Computed properties of CrIn2TiO6 (P-6m2)

This crystal was modelled from CoIn2TiO6 (P-6m2; itself made from InFeO3 by substitution) by replacing Co by Cr.

LDA: plane-wave DFT (VASP), gave the structure
PET-OMat-S: machine-learned potential, relaxed for itself

Computing times, on virtual CPUs of a shared server
Method | k-points | One run
LDA (VASP) | 10×10×3 | 4.2 min on 2 CPUs
PET-OMat-S | n/a | under 1 s on 1 CPU
One run is the wall time to compute the 10-atom cell from scratch, at fixed geometry with those k-points, plus any analysis of its bands, orbitals and charges, which differs between methods.

The density of states is a broadened average over interpolated bands, and can be 20% or more from the value at the Fermi level itself. LDA often misses the gap of magnetic compounds like this one. The spins were started parallel, and another order may lie lower.

data_CrIn2TiO6
_symmetry_space_group_name_H-M 'P-6m2'
_symmetry_Int_Tables_number 187
_cell_length_a 3.31
_cell_length_b 3.31
_cell_length_c 12.024
_cell_angle_alpha 90
_cell_angle_beta 90
_cell_angle_gamma 120
loop_
_atom_site_label
_atom_site_fract_x
_atom_site_fract_y
_atom_site_fract_z
O1 0.6667 0.3333 0.5
O2 0.6667 0.3333 0
O3 0.3333 0.6667 0.1622
O4 0 0 0.3366
Ti1 0 0 0.5
Cr1 0.3333 0.6667 0
In1 0.6667 0.3333 0.2438

Property | Method and value
Formation energy (eV/atom) | LDA gives −2.289
Spin moment per atom (μB) | LDA gives 0.30
Volume per atom (Å³) | LDA gives 11.41, PET-OMat-S gives 12.35
Bulk modulus (GPa) | PET-OMat-S gives 160
Density of states at E_F (states/eV per atom) | LDA gives 0.32

It has no band gap in LDA, and the states at the Fermi level are mainly Cr d and Ti d.

At 0 K, PET-OMat-S finds a vibration that is very soft or unstable.